Relaxed structures from a DFT study of Ru on Ti's site in Pb2ZrTiO6 (R3m)

They can include metastable forms and reference structures, such as a clean host or a free molecule. Learned potentials proposed many of the starting structures, and made any amorphous part.

A periodic cell (O36Pb12RuTi5Zr6, charge -2), relaxed in r2SCAN:
60
Lattice="5.7339 -6.621 -4.7477 -2.867 8.2762 -4.7477 5.7339 6.621 4.7477" pbc="T T T"
O 4.228 2.552 -7.611
Pb 2.822 4.892 -7.139
Ru 2.852 1.654 -6.346
O 4.402 5.668 -5.253
O 1.507 5.943 -5.274
O 7.254 5.922 -5.321
O 5.541 -1.724 -5.212
O 4.436 0.859 -5.208
O 2.71 3.388 -5.177
Pb 2.974 -1.508 -4.847
Pb 0.131 3.261 -4.808
Pb 5.62 3.278 -4.811
Zr 5.781 -0.002 -3.865
Zr 8.609 4.939 -3.899
Zr 2.846 4.967 -3.849
O 3.068 -3.169 -2.874
O 6.945 4.233 -2.873
O 8.68 6.633 -2.855
O 3.061 6.748 -2.856
O 1.42 8.876 -2.881
O 7.174 -1.065 -2.823
O 4.135 -0.706 -2.823
O 5.827 1.748 -2.844
O 4.268 3.948 -2.815
O 1.229 4.247 -2.806
O 7.104 9.011 -2.838
O 4.107 9.236 -2.845
Pb 3.036 1.659 -2.512
Pb 8.792 1.669 -2.485
Pb 5.854 6.644 -2.43
Pb -0.077 6.766 -2.416
Ti 2.852 -1.657 -1.499
Ti 8.589 -1.65 -1.479
Ti 0.033 3.325 -1.496
Ti 5.789 3.326 -1.513
Ti 2.887 8.262 -1.501
O 4.39 2.326 -0.57
O 10.114 2.302 -0.556
O 7.23 2.629 -0.554
O 2.667 9.913 -0.564
O 2.726 -0.014 -0.549
O 8.473 -0.024 -0.509
O 1.479 2.583 -0.541
O 5.543 4.939 -0.517
O 1.526 7.282 -0.547
O 4.324 7.569 -0.521
O 4.399 12.248 -0.524
O 7.156 7.315 -0.442
Pb 5.721 -0.005 -0.04
Pb 2.923 4.993 -0.031
Zr 2.866 1.671 0.835
Zr 8.579 1.694 0.857
Zr 5.79 6.604 0.876
O 3.084 3.405 1.885
O 4.109 5.911 1.896
O 5.775 8.367 1.908
O 4.25 10.545 1.936
O 7.141 5.586 1.968
Pb 5.698 3.302 2.296
Pb 5.718 6.663 4.703

A periodic cell (O36Pb12RuTi5Zr6, atomic moments summing to 1.9 μB), relaxed in r2SCAN:
60
Lattice="5.7339 -6.621 -4.7477 -2.867 8.2762 -4.7477 5.7339 6.621 4.7477" pbc="T T T"
O 4.212 2.451 -7.59
Ru 2.867 1.654 -6.353
O 5.739 -1.665 -5.298
O 4.314 0.817 -5.263
O 2.881 3.354 -5.271
O 1.423 5.812 -5.291
O 4.309 5.818 -5.293
O 7.176 5.812 -5.312
Pb 2.876 -1.61 -4.789
Pb 0.051 3.306 -4.791
Pb 5.678 3.285 -4.789
Zr 5.73 0.004 -3.872
Zr 8.602 4.944 -3.884
Zr 2.869 4.95 -3.874
O 7.251 -0.877 -2.861
O 5.734 1.758 -2.852
O 7.086 4.085 -2.858
O 2.872 6.72 -2.867
O 8.606 6.702 -2.875
O 1.508 9.042 -2.866
O 4.22 9.051 -2.869
O 7.247 9.078 -2.853
O 4.219 -0.877 -2.847
O 1.346 4.092 -2.845
O 4.389 4.1 -2.843
Pb 5.742 -3.268 -2.417
Pb 2.884 1.66 -2.449
Pb 8.611 1.671 -2.439
Pb 0.019 6.598 -2.418
Pb 5.713 6.593 -2.443
Ti 2.864 -1.653 -1.498
Ti 8.61 -1.65 -1.501
Ti 0.002 3.305 -1.497
Ti 5.743 3.308 -1.502
Ti 2.869 8.282 -1.505
O 2.838 0.011 -0.563
O 8.621 0.011 -0.566
O 1.419 2.458 -0.555
O 4.303 2.479 -0.551
O 7.168 2.482 -0.551
O 10.046 2.463 -0.554
O 5.734 4.966 -0.561
O 1.447 7.442 -0.552
O 4.297 7.446 -0.564
O 2.866 9.938 -0.574
O 4.294 12.425 -0.559
O 7.184 7.438 -0.531
Pb 5.74 -0.012 -0.032
Pb 2.871 4.986 -0.035
Zr 2.879 1.663 0.862
Zr 8.596 1.671 0.867
Zr 5.744 6.626 0.859
O 2.868 3.414 1.881
O 8.589 3.421 1.882
O 7.242 5.744 1.892
O 4.226 5.754 1.885
O 5.731 8.371 1.887
O 4.382 10.696 1.887
Pb 5.741 3.33 2.308
Pb 5.727 6.619 4.605

A periodic cell (O36Pb12RuTi5Zr6, charge +2, atomic moments summing to 1.8 μB), relaxed in r2SCAN:
60
Lattice="5.7339 -6.621 -4.7477 -2.867 8.2762 -4.7477 5.7339 6.621 4.7477" pbc="T T T"
O 4.186 2.447 -7.544
Ru 2.866 1.655 -6.331
O 5.714 -1.64 -5.312
O 4.23 0.865 -5.326
O 2.865 3.268 -5.288
O 1.433 5.799 -5.317
O 4.314 5.78 -5.298
O 7.173 5.809 -5.288
Pb 5.773 3.336 -4.779
Zr 5.774 0.008 -3.869
Zr 2.868 4.943 -3.896
Zr 8.607 4.976 -3.863
O 4.233 -0.884 -2.874
O 5.698 1.767 -2.86
O 7.089 4.08 -2.864
O 1.317 4.151 -2.852
O 2.865 6.697 -2.867
O 1.511 9.032 -2.86
O 4.208 9.061 -2.855
O 7.207 -0.927 -2.843
O 4.406 4.15 -2.845
O 8.599 6.748 -2.849
O 7.274 9.056 -2.787
Pb 5.753 -3.153 -2.466
Pb 0.168 6.54 -2.479
Pb 5.6 6.511 -2.477
Pb 2.864 1.613 -2.443
Pb 8.643 1.712 -2.438
Ti 2.857 -1.657 -1.499
Ti 8.624 -1.653 -1.484
Ti 0.01 3.308 -1.49
Ti 5.738 3.289 -1.495
Ti 2.874 8.303 -1.496
O 2.832 0.011 -0.564
O 5.735 4.976 -0.562
O 1.426 7.451 -0.561
O 4.316 7.46 -0.568
O 7.236 7.467 -0.579
O 2.856 9.941 -0.552
O 8.624 -0.002 -0.541
O 1.425 2.481 -0.541
O 4.306 2.483 -0.533
O 7.173 2.485 -0.542
O 10.054 2.457 -0.541
O 4.302 12.425 -0.549
Pb 5.739 0.008 -0.047
Pb 2.88 4.935 -0.045
Pb 8.601 4.959 -0.022
Pb 5.712 9.942 -0.035
Zr 2.882 1.659 0.879
Zr 8.592 1.651 0.875
Zr 5.708 6.611 0.872
O 2.896 3.412 1.884
O 8.575 3.421 1.863
O 4.219 5.768 1.908
O 7.251 5.772 1.885
O 5.76 8.376 1.885
O 4.358 10.67 1.888
Pb 5.743 3.317 2.3
Pb 5.735 6.613 4.566

A periodic cell (O36Pb12RuTi5Zr6, charge +4), relaxed in r2SCAN:
60
Lattice="5.7339 -6.621 -4.7477 -2.867 8.2762 -4.7477 5.7339 6.621 4.7477" pbc="T T T"
O 4.044 2.607 -7.554
O 3.121 0.152 -7.537
Ru 2.854 1.646 -6.36
O 2.619 3.179 -5.36
O 5.491 -1.653 -5.296
O 4.309 1.082 -5.349
O 4.397 5.56 -5.297
O 1.525 5.933 -5.314
O 7.254 5.944 -5.281
Pb 5.761 3.356 -4.804
Zr 5.761 -0.011 -3.852
Zr 2.867 4.981 -3.866
Zr 8.587 4.973 -3.896
O 4.071 -0.675 -2.885
O 4.278 3.918 -2.883
O 6.989 4.235 -2.871
O 3.122 6.688 -2.855
O 7.069 -1.084 -2.811
O 0.187 1.717 -2.843
O 5.884 1.745 -2.847
O 1.222 4.304 -2.839
O 7.167 8.808 -2.781
O 1.424 8.851 -2.843
O 4.132 9.22 -2.836
Pb 5.901 -3.212 -2.506
Pb 2.89 1.587 -2.494
Pb 8.582 1.727 -2.487
Pb 0.088 6.534 -2.462
Pb 5.573 6.602 -2.468
Ti 2.901 -1.694 -1.499
Ti 8.651 -1.669 -1.464
Ti -0.013 3.302 -1.493
Ti 5.717 3.313 -1.526
Ti 2.838 8.316 -1.488
O 2.617 -0.009 -0.555
O 10.115 2.284 -0.559
O 5.529 4.99 -0.596
O 1.5 7.273 -0.57
O 7.383 7.28 -0.604
O 4.402 7.643 -0.557
O 8.388 -0.054 -0.502
O 4.354 2.354 -0.537
O 1.42 2.574 -0.498
O 7.221 2.625 -0.529
O 2.67 9.912 -0.508
O 4.414 12.221 -0.549
Pb 0.096 0.133 -0.291
Pb 5.793 0.015 -0.109
Pb 2.86 4.903 -0.091
Pb 8.589 4.939 -0.037
Pb 5.657 9.939 -0.05
Zr 8.58 1.656 0.848
Zr 2.947 1.649 0.859
Zr 5.648 6.587 0.889
O 2.951 3.383 1.89
O 8.734 3.416 1.859
O 7.091 5.582 1.897
O 4.084 5.882 1.908
O 4.265 10.522 1.862
Pb 5.833 3.335 2.25

A periodic cell (O36Pb12RuTi5Zr6, charge -4), relaxed in r2SCAN:
60
Lattice="5.7339 -6.621 -4.7477 -2.867 8.2762 -4.7477 5.7339 6.621 4.7477" pbc="T T T"
Pb 2.837 1.672 -9.412
O 4.178 2.607 -7.731
Pb 2.793 4.503 -7.227
O 5.055 0.931 -5.576
Ru 3.26 1.446 -5.264
O 4.326 5.611 -5.264
O 7.132 5.825 -5.334
O 5.457 -1.708 -5.176
O 2.484 3.356 -5.189
O 1.394 5.825 -5.172
Pb 2.936 -1.372 -4.89
Pb 5.733 3.415 -4.826
Zr 8.633 4.912 -3.951
Zr 5.749 -0.009 -3.864
Zr 2.83 4.968 -3.815
O 8.541 6.644 -2.969
O 7.07 9.053 -3.016
O 7.209 -1.083 -2.888
O 6.991 4.166 -2.916
Pb -0.02 6.813 -2.872
O 4.079 9.19 -2.924
O 5.831 1.715 -2.82
O 4.26 3.949 -2.766
O 2.911 6.729 -2.839
O 1.351 8.867 -2.836
O 4.221 -0.781 -2.66
Pb 3.052 1.547 -2.664
O 1.258 4.208 -2.748
Pb 8.692 1.739 -2.487
Pb 6.121 6.901 -2.519
Ti 2.896 -1.701 -1.519
Ti 8.497 -1.673 -1.499
Ti -0.009 3.369 -1.457
Ti 5.749 3.397 -1.519
Ti 2.873 8.197 -1.476
O 7.27 2.584 -0.691
O 8.389 -0.05 -0.568
O 10.065 2.328 -0.582
O 2.642 9.908 -0.621
O 4.283 12.322 -0.578
O 5.721 4.984 -0.515
O 4.376 7.6 -0.546
O 6.974 7.573 -0.531
O 4.582 2.411 -0.363
O 1.387 2.721 -0.393
O 1.76 7.218 -0.353
O 2.763 -0.168 -0.35
Pb 5.694 0.019 -0.051
Pb 5.852 9.807 -0.12
Pb 2.855 5.03 -0.037
Zr 2.871 1.698 0.719
Zr 8.478 1.78 0.797
Zr 5.738 6.632 0.915
O 3.052 3.341 1.917
O 8.688 3.401 1.946
O 4.155 5.815 1.887
O 7.252 5.758 1.917
O 5.783 8.405 1.905
O 4.207 10.596 1.976
Pb 5.564 3.312 2.267

A periodic cell (O36Pb12RuTi5Zr6, charge -4, atomic moments summing to 1.9 μB), relaxed in r2SCAN:
60
Lattice="5.7339 -6.621 -4.7477 -2.867 8.2762 -4.7477 5.7339 6.621 4.7477" pbc="T T T"
Pb 2.834 1.671 -9.396
O 4.153 2.64 -7.72
Pb 2.821 4.564 -7.183
O 5.101 1.099 -5.525
Ru 3.133 1.239 -5.468
O 4.312 5.676 -5.275
O 7.142 5.842 -5.307
O 5.441 -1.695 -5.22
O 2.563 3.425 -5.189
O 1.398 5.892 -5.151
Pb 2.988 -1.484 -4.911
Pb 0.15 3.229 -4.865
Pb 5.735 3.345 -4.864
Zr 5.766 -0.033 -3.911
Zr 8.625 4.909 -3.929
Zr 2.85 4.987 -3.823
O 7.042 9.005 -3.006
O 7.221 -1.051 -2.894
O 5.711 1.708 -2.86
O 7.01 4.125 -2.88
O 8.563 6.639 -2.924
O 4.089 9.204 -2.897
O 4.258 3.973 -2.754
O 1.251 4.24 -2.761
Pb 0.024 6.838 -2.787
O 2.939 6.761 -2.842
O 1.345 8.886 -2.824
O 2.979 -3.252 -2.724
O 4.212 -0.775 -2.695
Pb 3.083 1.537 -2.728
Pb 8.699 1.717 -2.478
Pb 6.05 6.875 -2.546
Ti 2.894 -1.678 -1.5
Ti 8.511 -1.662 -1.492
Ti 0.022 3.342 -1.487
Ti 5.731 3.388 -1.522
Ti 2.895 8.199 -1.477
O 7.2 2.47 -0.686
O 8.406 -0.047 -0.552
O 10.07 2.323 -0.584
O 2.616 9.91 -0.606
O 4.29 12.316 -0.551
O 5.707 4.957 -0.495
O 4.344 7.59 -0.514
O 6.879 7.578 -0.549
O 2.742 -0.119 -0.371
O 4.524 2.402 -0.399
O 1.414 2.73 -0.422
O 1.75 7.181 -0.397
Pb 5.72 0.055 -0.073
Pb 2.896 5.03 -0.042
Zr 2.872 1.703 0.746
Zr 8.498 1.795 0.812
Zr 5.754 6.614 0.928
O 3.051 3.359 1.932
O 7.241 5.723 1.935
O 4.156 5.839 1.899
O 5.823 8.402 1.914
O 4.216 10.565 1.955
Pb 5.592 3.311 2.303

A periodic cell (O36Pb12RuTi5Zr6, charge -3, atomic moments summing to 1 μB), relaxed in r2SCAN:
60
Lattice="5.7339 -6.621 -4.7477 -2.867 8.2762 -4.7477 5.7339 6.621 4.7477" pbc="T T T"
O 4.135 2.64 -7.734
O 3.043 -0.16 -7.264
Pb 2.899 4.705 -7.139
Ru 2.979 1.329 -5.783
O 4.98 1.139 -5.488
O 5.411 -1.664 -5.303
O 4.324 5.629 -5.323
O 1.469 5.859 -5.251
O 7.186 5.902 -5.225
Pb 2.958 -1.449 -4.953
O 2.687 3.284 -5.05
Pb 5.762 3.338 -4.866
Pb 0.111 3.228 -4.846
Pb 5.656 -6.458 -4.725
Zr 5.79 -0.039 -3.925
Zr 2.869 4.981 -3.834
Zr 8.623 4.993 -3.841
O 7.035 8.893 -3.037
O 7.202 -1.085 -2.9
O 5.688 1.704 -2.878
O 2.988 6.763 -2.872
O 4.174 -0.752 -2.837
Pb 3.047 1.507 -2.812
O 0.149 1.766 -2.819
O 4.306 4.032 -2.757
O 7.063 4.076 -2.839
O 1.254 4.27 -2.759
O 1.384 8.924 -2.801
O 4.143 9.158 -2.843
Pb 0.059 6.779 -2.614
Pb 8.665 1.794 -2.492
Pb 5.768 6.894 -2.546
Ti 2.873 -1.67 -1.486
Ti 8.551 -1.636 -1.489
Ti 0.053 3.342 -1.528
Ti 5.717 3.377 -1.516
Ti 2.872 8.247 -1.486
O 10.093 2.279 -0.573
O 7.182 2.457 -0.633
O 6.772 7.582 -0.607
O 2.656 9.925 -0.564
O 2.853 -0.051 -0.477
O 8.368 -0.071 -0.538
O 4.464 2.401 -0.455
O 5.667 4.936 -0.465
O 1.664 7.165 -0.51
O 4.272 7.548 -0.482
O 4.327 12.369 -0.488
O 1.42 2.715 -0.436
Pb 5.71 0.073 -0.098
Pb 2.939 4.992 -0.054
Zr 2.888 1.677 0.772
Zr 8.518 1.787 0.833
Zr 5.741 6.607 0.926
O 3.093 3.358 1.94
O 4.151 5.839 1.938
O 4.244 10.463 1.882
O 8.705 3.37 2.015
O 7.223 5.725 1.952
Pb 5.61 3.328 2.352

A periodic cell (O36Pb12RuTi5Zr6, charge -1, atomic moments summing to 1 μB), relaxed in r2SCAN:
60
Lattice="5.7339 -6.621 -4.7477 -2.867 8.2762 -4.7477 5.7339 6.621 4.7477" pbc="T T T"
O 4.21 2.559 -7.613
Ru 2.855 1.657 -6.332
O 4.398 5.673 -5.256
O 1.505 5.925 -5.281
O 7.249 5.922 -5.304
O 5.55 -1.697 -5.236
O 4.386 0.873 -5.242
O 2.698 3.354 -5.226
Pb 2.95 -1.559 -4.814
Pb 0.088 3.269 -4.801
Pb 5.664 3.299 -4.809
Zr 5.768 -0.005 -3.861
Zr 8.604 4.949 -3.881
Zr 2.849 4.959 -3.855
O 3.053 -3.196 -2.859
O 5.803 1.754 -2.855
O 6.955 4.226 -2.86
O 1.428 8.891 -2.87
O 7.159 -1.036 -2.811
O 4.133 -0.722 -2.827
O 4.266 3.95 -2.83
O 1.234 4.226 -2.817
O 3.032 6.727 -2.849
O 8.679 6.676 -2.837
O 7.137 8.971 -2.828
O 4.122 9.213 -2.835
Pb 3.029 1.654 -2.507
Pb 8.787 1.661 -2.477
Pb 5.719 -3.321 -2.409
Pb 5.78 6.606 -2.415
Pb -0.028 6.728 -2.425
Ti 2.849 -1.661 -1.484
Ti 8.599 -1.646 -1.475
Ti 0.032 3.324 -1.49
Ti 5.782 3.307 -1.501
Ti 2.878 8.269 -1.489
O 4.377 2.33 -0.568
O 2.725 -0.019 -0.542
O 8.489 -0.019 -0.506
O 10.11 2.321 -0.545
O 1.47 2.577 -0.535
O 7.214 2.606 -0.532
O 5.531 4.936 -0.522
O 1.506 7.306 -0.542
O 4.314 7.558 -0.517
O 2.678 9.921 -0.543
O 4.397 12.256 -0.514
O 7.158 7.295 -0.449
Pb 0.005 0.063 -0.094
Pb 5.73 -0.008 -0.035
Pb 2.93 4.994 -0.033
Zr 2.87 1.669 0.854
Zr 8.586 1.681 0.872
Zr 5.788 6.607 0.882
O 3.065 3.412 1.887
O 4.109 5.907 1.9
O 5.761 8.365 1.916
O 4.252 10.571 1.937
O 7.139 5.576 1.967
Pb 5.712 3.304 2.307

A periodic cell (O36Pb12RuTi5Zr6, charge +1, atomic moments summing to 2.8 μB), relaxed in r2SCAN:
60
Lattice="5.7339 -6.621 -4.7477 -2.867 8.2762 -4.7477 5.7339 6.621 4.7477" pbc="T T T"
O 4.21 2.435 -7.578
Ru 2.871 1.654 -6.332
O 5.727 -1.65 -5.306
O 4.284 0.84 -5.301
O 2.871 3.29 -5.3
O 1.43 5.793 -5.305
O 4.306 5.796 -5.298
O 7.178 5.817 -5.296
Pb 5.735 3.315 -4.784
Zr 5.748 0.004 -3.868
Zr 2.868 4.958 -3.876
Zr 8.6 4.957 -3.874
O 4.222 -0.88 -2.857
O 7.235 -0.888 -2.852
O 5.721 1.764 -2.864
O 1.342 4.103 -2.853
O 4.389 4.107 -2.852
O 7.088 4.087 -2.857
O 2.871 6.707 -2.863
O 1.511 9.036 -2.862
O 4.216 9.05 -2.862
O 8.604 6.737 -2.841
O 7.261 9.052 -2.826
Pb 5.649 6.565 -2.459
Pb 5.752 -3.213 -2.449
Pb 2.877 1.652 -2.446
Pb 8.621 1.675 -2.435
Pb 0.085 6.585 -2.445
Ti 2.865 -1.656 -1.499
Ti 8.614 -1.656 -1.492
Ti 0.004 3.307 -1.495
Ti 5.742 3.301 -1.498
Ti 2.869 8.296 -1.499
O 2.837 0.007 -0.562
O 8.622 0.004 -0.556
O 5.729 4.972 -0.566
O 1.437 7.449 -0.557
O 4.301 7.451 -0.566
O 2.865 9.944 -0.557
O 1.418 2.465 -0.549
O 4.303 2.48 -0.545
O 7.167 2.478 -0.545
O 10.051 2.462 -0.547
O 7.198 7.461 -0.547
O 4.296 12.43 -0.548
Pb 5.743 0.004 -0.04
Pb 2.874 4.971 -0.037
Pb 8.603 4.981 -0.041
Pb 5.732 9.938 -0.031
Zr 2.885 1.664 0.868
Zr 8.595 1.659 0.873
Zr 5.73 6.619 0.865
O 2.87 3.413 1.884
O 8.59 3.412 1.881
O 7.241 5.743 1.89
O 4.225 5.754 1.892
O 5.735 8.371 1.888
O 4.372 10.696 1.888
Pb 5.748 3.338 2.304
Pb 5.742 6.632 4.577

A periodic cell (O36Pb12RuTi5Zr6, charge +3, atomic moments summing to 0.9 μB), relaxed in r2SCAN:
60
Lattice="5.7339 -6.621 -4.7477 -2.867 8.2762 -4.7477 5.7339 6.621 4.7477" pbc="T T T"
O 3.058 0.168 -7.602
O 4.081 2.608 -7.543
Ru 2.849 1.649 -6.343
O 5.538 -1.661 -5.289
O 4.257 1.006 -5.347
O 2.652 3.208 -5.297
O 4.386 5.598 -5.303
O 1.5 5.906 -5.322
O 7.235 5.911 -5.291
Pb 5.786 3.36 -4.804
Zr 5.761 -0.015 -3.856
Zr 2.862 4.944 -3.893
Zr 8.599 4.983 -3.878
O 4.084 -0.696 -2.878
O 0.153 1.74 -2.87
O 5.86 1.753 -2.865
O 4.302 3.969 -2.866
O 7 4.221 -2.868
O 3.035 6.683 -2.876
O 7.087 -1.057 -2.817
O 1.231 4.275 -2.843
O 1.436 8.893 -2.841
O 7.203 8.9 -2.764
O 4.145 9.191 -2.845
Pb 5.882 -3.223 -2.499
Pb 2.869 1.594 -2.479
Pb 8.604 1.726 -2.483
Pb 0.139 6.527 -2.486
Pb 5.568 6.548 -2.483
Ti 2.893 -1.686 -1.508
Ti 8.649 -1.662 -1.478
Ti -0.013 3.302 -1.491
Ti 5.721 3.294 -1.516
Ti 2.847 8.308 -1.493
O 10.111 2.303 -0.552
O 5.557 4.965 -0.577
O 1.479 7.306 -0.566
O 7.322 7.301 -0.587
O 4.362 7.573 -0.566
O 4.384 12.268 -0.55
O 2.63 -0.014 -0.545
O 8.414 -0.049 -0.504
O 4.349 2.353 -0.547
O 1.439 2.561 -0.525
O 7.221 2.601 -0.537
O 2.717 9.912 -0.513
Pb 0.12 0.067 -0.236
Pb 5.8 -0.007 -0.088
Pb 2.865 4.927 -0.076
Pb 5.666 9.923 -0.062
Pb 8.577 4.96 -0.047
Zr 8.59 1.651 0.843
Zr 2.934 1.657 0.867
Zr 5.666 6.599 0.876
O 2.954 3.4 1.877
O 8.69 3.42 1.852
O 7.107 5.61 1.898
O 4.098 5.88 1.904
O 4.266 10.555 1.893
Pb 5.828 3.329 2.258

A periodic cell (O36Pb12RuTi5Zr6, charge +3, atomic moments summing to 0.9 μB), relaxed in r2SCAN:
60
Lattice="5.7339 -6.621 -4.7477 -2.867 8.2762 -4.7477 5.7339 6.621 4.7477" pbc="T T T"
O 4.238 2.394 -7.393
Ru 2.813 1.666 -6.327
O 5.677 -1.596 -5.305
O 2.764 3.244 -5.273
O 1.405 5.763 -5.306
O 3.996 0.832 -5.241
O 4.3 5.827 -5.231
O 7.181 5.851 -5.24
Pb 3.002 -1.707 -4.777
Pb 5.831 3.258 -4.809
Zr 2.869 4.965 -3.879
Zr 8.588 4.951 -3.853
Zr 5.862 -0.03 -3.831
O 4.322 -0.971 -2.87
O 1.267 4.155 -2.854
O 1.532 9.153 -2.88
O 7.326 -0.831 -2.793
O 5.575 1.75 -2.849
O 7.029 4.076 -2.837
O 4.317 4.153 -2.775
O 2.685 6.703 -2.818
O 8.478 6.759 -2.781
O 4.238 8.983 -2.763
O 7.32 9.115 -2.777
Pb 5.462 -3.221 -2.51
Pb 8.776 1.686 -2.48
Pb 0.174 6.506 -2.503
Pb 5.646 6.513 -2.464
Pb 2.979 1.642 -2.448
Ti 2.786 -1.659 -1.477
Ti 8.529 -1.694 -1.483
Ti 0.015 3.308 -1.467
Ti 5.734 3.286 -1.496
Ti 2.871 8.283 -1.475
O 1.277 7.572 -0.566
O 7.074 7.553 -0.606
O 2.971 0.02 -0.543
O 8.755 0.001 -0.494
O 7.097 2.446 -0.484
O 1.414 2.531 -0.499
O 4.247 2.531 -0.518
O 10.004 2.556 -0.495
O 5.676 4.972 -0.534
O 4.179 7.397 -0.479
O 2.776 9.946 -0.51
O 4.29 12.488 -0.474
Pb 5.556 0.001 -0.062
Pb 3.033 4.877 -0.107
Pb 5.729 9.94 -0.022
Zr 2.772 1.636 0.89
Zr 8.477 1.635 0.852
Zr 5.763 6.599 0.893
O 2.966 3.413 1.938
O 8.654 3.381 1.908
O 7.329 5.807 1.907
O 5.657 8.369 1.944
O 4.317 10.687 1.92
O 4.341 5.757 2.008
Pb 5.521 3.229 2.248
Pb 5.474 6.439 4.429

A periodic cell (O36Pb12RuTi5Zr6, charge +2, atomic moments summing to 1.9 μB), relaxed in r2SCAN:
60
Lattice="5.7339 -6.621 -4.7477 -2.867 8.2762 -4.7477 5.7339 6.621 4.7477" pbc="T T T"
O 2.99 0.134 -7.565
O 4.117 2.56 -7.508
Ru 2.851 1.653 -6.294
O 5.56 -1.645 -5.254
O 4.285 0.967 -5.301
O 4.355 5.678 -5.257
O 1.466 5.903 -5.261
O 7.204 5.884 -5.259
O 2.773 3.269 -5.226
Pb 5.73 3.342 -4.753
Zr 2.835 4.93 -3.858
Zr 5.761 -0.003 -3.829
Zr 8.578 4.991 -3.841
O 7.112 -1.006 -2.781
O 4.091 -0.703 -2.84
O 5.752 1.767 -2.824
O 4.354 4.093 -2.812
O 7.041 4.15 -2.824
O 1.249 4.25 -2.781
O 3.021 6.708 -2.847
O 1.45 8.931 -2.804
O 4.151 9.188 -2.812
O 7.206 8.985 -2.71
Pb 5.911 -3.258 -2.455
Pb 2.891 1.557 -2.455
Pb 5.539 6.509 -2.452
Pb 8.618 1.779 -2.428
Pb 0.094 6.546 -2.437
Ti 2.893 -1.684 -1.477
Ti 0.002 3.301 -1.451
Ti 5.722 3.298 -1.467
Ti 2.849 8.306 -1.458
Ti 8.631 -1.636 -1.437
O 2.664 0.011 -0.521
O 8.453 -0.028 -0.457
O 4.317 2.421 -0.5
O 10.051 2.381 -0.523
O 1.4 2.556 -0.455
O 7.188 2.564 -0.502
O 5.613 4.978 -0.524
O 1.468 7.345 -0.521
O 7.303 7.378 -0.522
O 4.354 7.554 -0.533
O 2.767 9.929 -0.502
O 4.343 12.336 -0.519
Pb 0.126 -0.005 -0.19
Pb 5.81 -0.013 -0.03
Pb 2.868 4.927 -0.019
Pb 8.593 4.955 -0.015
Pb 5.668 9.917 -0.01
Zr 2.924 1.649 0.902
Zr 8.617 1.648 0.906
Zr 5.669 6.608 0.912
O 2.884 3.403 1.921
O 8.635 3.442 1.895
O 7.13 5.679 1.942
O 4.119 5.849 1.942
O 5.83 8.375 1.926
O 4.278 10.586 1.911
Pb 5.823 3.311 2.31

A periodic cell (O36Pb12RuTi5Zr6, atomic moments summing to 1.9 μB), relaxed in r2SCAN:
60
Lattice="5.7339 -6.621 -4.7477 -2.867 8.2762 -4.7477 5.7339 6.621 4.7477" pbc="T T T"
O 4.275 2.382 -7.607
Ru 2.867 1.66 -6.336
O 5.796 -1.62 -5.31
O 4.171 0.766 -5.254
O 2.929 3.376 -5.257
O 1.339 5.748 -5.267
O 7.084 5.724 -5.285
O 4.232 5.946 -5.287
Pb 2.907 -1.621 -4.817
Pb 0.103 3.302 -4.815
Pb 5.732 3.303 -4.806
Zr 5.752 0.007 -3.884
Zr 2.89 4.961 -3.882
Zr 8.612 4.956 -3.876
O 4.251 -0.956 -2.86
O 7.283 -0.767 -2.86
O 5.54 1.759 -2.857
O 7.133 3.955 -2.863
O 2.672 6.728 -2.85
O 8.434 6.703 -2.859
O 4.285 8.93 -2.866
O 1.577 9.177 -2.868
O 1.363 4.058 -2.836
O 4.437 4.22 -2.841
O 7.289 9.167 -2.797
Pb 2.958 1.642 -2.487
Pb 8.67 1.706 -2.451
Pb 0.119 6.556 -2.487
Pb 5.852 -3.276 -2.447
Pb 5.747 6.631 -2.44
Ti 2.887 -1.657 -1.512
Ti 8.63 -1.62 -1.491
Ti 0.011 3.311 -1.494
Ti 5.748 3.323 -1.492
Ti 2.869 8.302 -1.501
O 2.91 0.031 -0.574
O 8.711 0.032 -0.56
O 4.229 2.594 -0.554
O 1.349 7.583 -0.551
O 2.951 9.957 -0.574
O 4.207 12.568 -0.551
O 1.341 2.425 -0.521
O 7.085 2.395 -0.525
O 9.955 2.623 -0.526
O 5.814 4.967 -0.548
O 4.192 7.36 -0.535
O 7.029 7.587 -0.509
Pb 0.124 -0.044 -0.142
Pb 5.776 0.008 -0.047
Pb 2.915 4.985 -0.048
Zr 2.891 1.671 0.866
Zr 8.62 1.671 0.873
Zr 5.751 6.643 0.868
O 2.708 3.426 1.897
O 8.432 3.419 1.901
O 4.268 5.646 1.894
O 7.281 5.854 1.896
O 5.565 8.385 1.924
O 4.4 10.801 1.901
Pb 5.766 3.344 2.284
